Relaxed structures: LiLaNb2O7

In LiLaNb2O7, every Nb atom was replaced by P, Sb or Bi. Each began in the structure of LiLaNb2O7, and the atoms and the lattice relaxed within its symmetry.

LiLaNb2O7 (I-4m2), unstable to distortion according to a learned potential, relaxed in LDA (VASP):
{"group": "I-4m2", "cell": {"a": 3.837, "c": 19.132}, "sites": [["La", "2a", 0, 0, 0], ["Li", "2d", 0, 0.5, 0.75], ["Nb", "4e", 0, 0, 0.3828], ["O", "2b", 0, 0, 0.5], ["O", "4e", 0, 0, 0.2899], ["O", "4f", 0, 0.5, 0.093], ["O", "4f", 0, 0.5, 0.5958]]}

LiLaBi2O7 (I-4m2), held on the lattice of LiLaNb2O7, relaxed in LDA (VASP):
{"group": "I-4m2", "cell": {"a": 3.837, "c": 19.13}, "sites": [["Bi", "4e", 0, 0, 0.3731], ["La", "2a", 0, 0, 0], ["Li", "2d", 0, 0.5, 0.75], ["O", "2b", 0, 0, 0.5], ["O", "4e", 0, 0, 0.2713], ["O", "4f", 0, 0.5, 0.0881], ["O", "4f", 0, 0.5, 0.5895]]}
